Relaxed structures: In4AlAs3Sb2

Biaxial strain was applied to In4AlAs3Sb2 in the (0001) plane. Positive strain is tensile. Indices refer to the conventional cell of the ordered crystal (R3m). The atoms and the rest of the lattice relaxed, so that the only stress is the imposed one.

In4AlAs3Sb2 (R3m), -1.5% biaxial strain in the (0001) plane, relaxed in r2SCAN:
{"group": "R3m", "cell": {"a": 4.318, "c": 54.45}, "sites": [["Al", "3a", 0, 0, 0.6514], ["As", "3a", 0, 0, 0.1999], ["As", "3a", 0, 0, 0.8018], ["As", "3a", 0, 0, 0.9973], ["In", "3a", 0, 0, 0.0459], ["In", "3a", 0, 0, 0.2482], ["In", "3a", 0, 0, 0.4522], ["In", "3a", 0, 0, 0.8504], ["Sb", "3a", 0, 0, 0.4003], ["Sb", "3a", 0, 0, 0.6025]]}

In4AlAs3Sb2 (R3m), -1.5% biaxial strain in the (0001) plane, relaxed in PBEsol:
{"group": "R3m", "cell": {"a": 4.3, "c": 54.248}, "sites": [["Al", "3a", 0, 0, 0.6515], ["As", "3a", 0, 0, 0.1999], ["As", "3a", 0, 0, 0.8018], ["As", "3a", 0, 0, 0.9972], ["In", "3a", 0, 0, 0.0458], ["In", "3a", 0, 0, 0.2482], ["In", "3a", 0, 0, 0.4521], ["In", "3a", 0, 0, 0.8504], ["Sb", "3a", 0, 0, 0.4004], ["Sb", "3a", 0, 0, 0.6026]]}

In4AlAs3Sb2 (R3m), -1.5% biaxial strain in the (0001) plane, relaxed in HSE06:
{"group": "R3m", "cell": {"a": 4.316, "c": 54.392}, "sites": [["Al", "3a", 0, 0, 0.6513], ["As", "3a", 0, 0, 0.2], ["As", "3a", 0, 0, 0.8018], ["As", "3a", 0, 0, 0.9973], ["In", "3a", 0, 0, 0.046], ["In", "3a", 0, 0, 0.2483], ["In", "3a", 0, 0, 0.4521], ["In", "3a", 0, 0, 0.8504], ["Sb", "3a", 0, 0, 0.4003], ["Sb", "3a", 0, 0, 0.6025]]}

In4AlAs3Sb2 (R3m), -0.75% biaxial strain in the (0001) plane, relaxed in r2SCAN:
{"group": "R3m", "cell": {"a": 4.351, "c": 54.213}, "sites": [["Al", "3a", 0, 0, 0.6514], ["As", "3a", 0, 0, 0.1998], ["As", "3a", 0, 0, 0.8017], ["As", "3a", 0, 0, 0.9972], ["In", "3a", 0, 0, 0.0461], ["In", "3a", 0, 0, 0.2484], ["In", "3a", 0, 0, 0.4523], ["In", "3a", 0, 0, 0.8506], ["Sb", "3a", 0, 0, 0.4002], ["Sb", "3a", 0, 0, 0.6024]]}

In4AlAs3Sb2 (R3m), -0.75% biaxial strain in the (0001) plane, relaxed in PBEsol:
{"group": "R3m", "cell": {"a": 4.333, "c": 53.989}, "sites": [["Al", "3a", 0, 0, 0.6516], ["As", "3a", 0, 0, 0.1998], ["As", "3a", 0, 0, 0.8017], ["As", "3a", 0, 0, 0.9971], ["In", "3a", 0, 0, 0.046], ["In", "3a", 0, 0, 0.2484], ["In", "3a", 0, 0, 0.4523], ["In", "3a", 0, 0, 0.8506], ["Sb", "3a", 0, 0, 0.4002], ["Sb", "3a", 0, 0, 0.6024]]}

In4AlAs3Sb2 (R3m), -0.75% biaxial strain in the (0001) plane, relaxed in HSE06:
{"group": "R3m", "cell": {"a": 4.349, "c": 54.159}, "sites": [["Al", "3a", 0, 0, 0.3486], ["As", "3a", 0, 0, 0.0027], ["As", "3a", 0, 0, 0.1984], ["As", "3a", 0, 0, 0.8002], ["In", "3a", 0, 0, 0.1495], ["In", "3a", 0, 0, 0.5478], ["In", "3a", 0, 0, 0.7516], ["In", "3a", 0, 0, 0.9538], ["Sb", "3a", 0, 0, 0.3977], ["Sb", "3a", 0, 0, 0.5999]]}

In4AlAs3Sb2 (R3m), +0.75% biaxial strain in the (0001) plane, relaxed in r2SCAN:
{"group": "R3m", "cell": {"a": 4.416, "c": 53.753}, "sites": [["Al", "3a", 0, 0, 0.6515], ["As", "3a", 0, 0, 0.1996], ["As", "3a", 0, 0, 0.8015], ["As", "3a", 0, 0, 0.997], ["In", "3a", 0, 0, 0.0465], ["In", "3a", 0, 0, 0.2486], ["In", "3a", 0, 0, 0.4525], ["In", "3a", 0, 0, 0.8508], ["Sb", "3a", 0, 0, 0.3999], ["Sb", "3a", 0, 0, 0.602]]}

In4AlAs3Sb2 (R3m), +0.75% biaxial strain in the (0001) plane, relaxed in PBEsol:
{"group": "R3m", "cell": {"a": 4.399, "c": 53.498}, "sites": [["Al", "3a", 0, 0, 0.6517], ["As", "3a", 0, 0, 0.1996], ["As", "3a", 0, 0, 0.8014], ["As", "3a", 0, 0, 0.9969], ["In", "3a", 0, 0, 0.0463], ["In", "3a", 0, 0, 0.2487], ["In", "3a", 0, 0, 0.4525], ["In", "3a", 0, 0, 0.8508], ["Sb", "3a", 0, 0, 0.3999], ["Sb", "3a", 0, 0, 0.6021]]}

In4AlAs3Sb2 (R3m), +0.75% biaxial strain in the (0001) plane, relaxed in HSE06:
{"group": "R3m", "cell": {"a": 4.414, "c": 53.709}, "sites": [["Al", "3a", 0, 0, 0.3485], ["As", "3a", 0, 0, 0.0029], ["As", "3a", 0, 0, 0.1986], ["As", "3a", 0, 0, 0.8004], ["In", "3a", 0, 0, 0.1492], ["In", "3a", 0, 0, 0.5475], ["In", "3a", 0, 0, 0.7513], ["In", "3a", 0, 0, 0.9535], ["Sb", "3a", 0, 0, 0.398], ["Sb", "3a", 0, 0, 0.6001]]}

In4AlAs3Sb2 (R3m), +1.5% biaxial strain in the (0001) plane, relaxed in r2SCAN:
{"group": "R3m", "cell": {"a": 4.449, "c": 53.53}, "sites": [["Al", "3a", 0, 0, 0.6516], ["As", "3a", 0, 0, 0.1995], ["As", "3a", 0, 0, 0.8014], ["As", "3a", 0, 0, 0.997], ["In", "3a", 0, 0, 0.0466], ["In", "3a", 0, 0, 0.2488], ["In", "3a", 0, 0, 0.4527], ["In", "3a", 0, 0, 0.8509], ["Sb", "3a", 0, 0, 0.3998], ["Sb", "3a", 0, 0, 0.6018]]}

In4AlAs3Sb2 (R3m), +1.5% biaxial strain in the (0001) plane, relaxed in PBEsol:
{"group": "R3m", "cell": {"a": 4.431, "c": 53.258}, "sites": [["Al", "3a", 0, 0, 0.3482], ["As", "3a", 0, 0, 0.0032], ["As", "3a", 0, 0, 0.1987], ["As", "3a", 0, 0, 0.8005], ["In", "3a", 0, 0, 0.149], ["In", "3a", 0, 0, 0.5473], ["In", "3a", 0, 0, 0.7512], ["In", "3a", 0, 0, 0.9535], ["Sb", "3a", 0, 0, 0.3981], ["Sb", "3a", 0, 0, 0.6002]]}

In4AlAs3Sb2 (R3m), +1.5% biaxial strain in the (0001) plane, relaxed in HSE06:
{"group": "R3m", "cell": {"a": 4.447, "c": 53.491}, "sites": [["Al", "3a", 0, 0, 0.6515], ["As", "3a", 0, 0, 0.1995], ["As", "3a", 0, 0, 0.8013], ["As", "3a", 0, 0, 0.9971], ["In", "3a", 0, 0, 0.0467], ["In", "3a", 0, 0, 0.2489], ["In", "3a", 0, 0, 0.4526], ["In", "3a", 0, 0, 0.8509], ["Sb", "3a", 0, 0, 0.3997], ["Sb", "3a", 0, 0, 0.6018]]}

In4AlAs3Sb2 (R3m), +1.5% biaxial strain in the (0001) plane, other dimensions held, relaxed in r2SCAN:
{"group": "R3m", "cell": {"a": 4.449, "c": 53.981}, "sites": [["Al", "3a", 0, 0, 0.6514], ["As", "3a", 0, 0, 0.1996], ["As", "3a", 0, 0, 0.8015], ["As", "3a", 0, 0, 0.9971], ["In", "3a", 0, 0, 0.0466], ["In", "3a", 0, 0, 0.2487], ["In", "3a", 0, 0, 0.4526], ["In", "3a", 0, 0, 0.8508], ["Sb", "3a", 0, 0, 0.3998], ["Sb", "3a", 0, 0, 0.6019]]}

In4AlAs3Sb2 (R3m), +1.5% biaxial strain in the (0001) plane, other dimensions held, relaxed in PBEsol:
{"group": "R3m", "cell": {"a": 4.431, "c": 53.741}, "sites": [["Al", "3a", 0, 0, 0.3483], ["As", "3a", 0, 0, 0.0031], ["As", "3a", 0, 0, 0.1986], ["As", "3a", 0, 0, 0.8004], ["In", "3a", 0, 0, 0.1491], ["In", "3a", 0, 0, 0.5474], ["In", "3a", 0, 0, 0.7513], ["In", "3a", 0, 0, 0.9536], ["Sb", "3a", 0, 0, 0.398], ["Sb", "3a", 0, 0, 0.6002]]}

In4AlAs3Sb2 (R3m), +1.5% biaxial strain in the (0001) plane, other dimensions held, relaxed in HSE06:
{"group": "R3m", "cell": {"a": 4.447, "c": 53.932}, "sites": [["Al", "3a", 0, 0, 0.6514], ["As", "3a", 0, 0, 0.1996], ["As", "3a", 0, 0, 0.8014], ["As", "3a", 0, 0, 0.9972], ["In", "3a", 0, 0, 0.0466], ["In", "3a", 0, 0, 0.2488], ["In", "3a", 0, 0, 0.4525], ["In", "3a", 0, 0, 0.8508], ["Sb", "3a", 0, 0, 0.3998], ["Sb", "3a", 0, 0, 0.6019]]}
